Relaxed structures: TiMnCu4In2

In TiMnCu4In2, one Mn atom in 4 was replaced by V or Co. All runs used one cell of 32 atoms, in which the atoms and the lattice relaxed.

V substituting for Mn in TiMnCu4In2 (P4/mmm), 1 in 4, spin-polarized, relaxed in PBEsol:
{"group": "I4/mmm", "cell": {"a": 8.726, "c": 12.137}, "sites": [["Cu", "16n", 0, 0.2496, 0.1237], ["Cu", "16n", 0, 0.2506, 0.3754], ["In", "4d", 0, 0.5, 0.25], ["In", "4e", 0, 0, 0.2501], ["In", "8h", 0.2494, 0.2494, 0.5], ["Mn", "2a", 0, 0, 0], ["Mn", "4c", 0, 0.5, 0], ["Ti", "8f", 0.25, 0.25, 0.25], ["V", "2b", 0, 0, 0.5]]}

Co substituting for Mn in TiMnCu4In2 (P4/mmm), 1 in 4, spin-polarized, relaxed in PBEsol:
{"group": "I4/mmm", "cell": {"a": 8.706, "c": 12.114}, "sites": [["Co", "2b", 0, 0, 0.5], ["Cu", "16n", 0, 0.2478, 0.3772], ["Cu", "16n", 0, 0.25, 0.1242], ["In", "4d", 0, 0.5, 0.25], ["In", "4e", 0, 0, 0.2509], ["In", "8h", 0.2499, 0.2499, 0.5], ["Mn", "2a", 0, 0, 0], ["Mn", "4c", 0, 0.5, 0], ["Ti", "8f", 0.25, 0.25, 0.25]]}
